Computed properties of Cd3CoO4 (Pm-3m)

This crystal was modelled from CdO (Fm-3m) by replacing 25% of the Cd by Co in an ordered pattern.

VASP relaxed the cell in PBEsol, with PBE PAW potentials (O, Co, Cd), a 520 eV cutoff, Gaussian smearing of 0.1 eV. A copy was also relaxed with the machine-learned potential PET-OMat-S.

Computing times, on virtual CPUs of a shared Intel Xeon server
Method | k-points | One run
PBEsol (VASP) | 8×8×8 | 2.2 min on 1 CPU
PET-OMat-S | n/a | under 1 s on 1 CPU
One run is the wall time to compute the 8-atom cell from scratch, at fixed geometry with those k-points, plus any analysis of its bands, orbitals and charges, which differs between methods.

A machine-learned potential finds that this structure, once disturbed, distorts and gains at least 25 meV per atom. PBEsol often misses the gap of magnetic compounds like this one. The density of states is a broadened average over interpolated bands, and can be 20% or more from the value at the Fermi level itself. Bulk Cd3CoO4 was computed with parallel spins. At its relaxed geometry under PBEsol, the lower of two antiparallel starts ends about 60 meV per magnetic atom lower, so the moment, gap and stability given are not the ground state's.

Cubic, Pm-3m (No. 221), with a = 4.609 Å
O 1b (1/2, 1/2, 1/2), 3d (0, 0, 1/2)
Co 1a (0, 0, 0)
Cd 3c (0, 1/2, 1/2)

Property | PBEsol | PET-OMat-S
Formation energy (eV/atom) | −0.817 | n/a
Spin moment per atom (μB) | 0.38 | n/a
Volume per atom (Å³) | 12.24 | 12.90
Bulk modulus (GPa) | 155 | 137
Density of states within 0.4 eV of E_F (states/eV per atom) | 0.53 | n/a
Shear modulus (GPa) | 44 | 45
Debye temperature from elasticity (K) | 345 | 351

It has no band gap in PBEsol, and the states at the Fermi level are mainly Co d. The hybrid HSE06 in the program VASP has no result, as it failed a test of convergence. PBEsol+DMFT in the program w2dynamics has no result, as its Monte Carlo chains stayed in different states.

At 0 K, PBEsol finds it unstable in this magnetic order.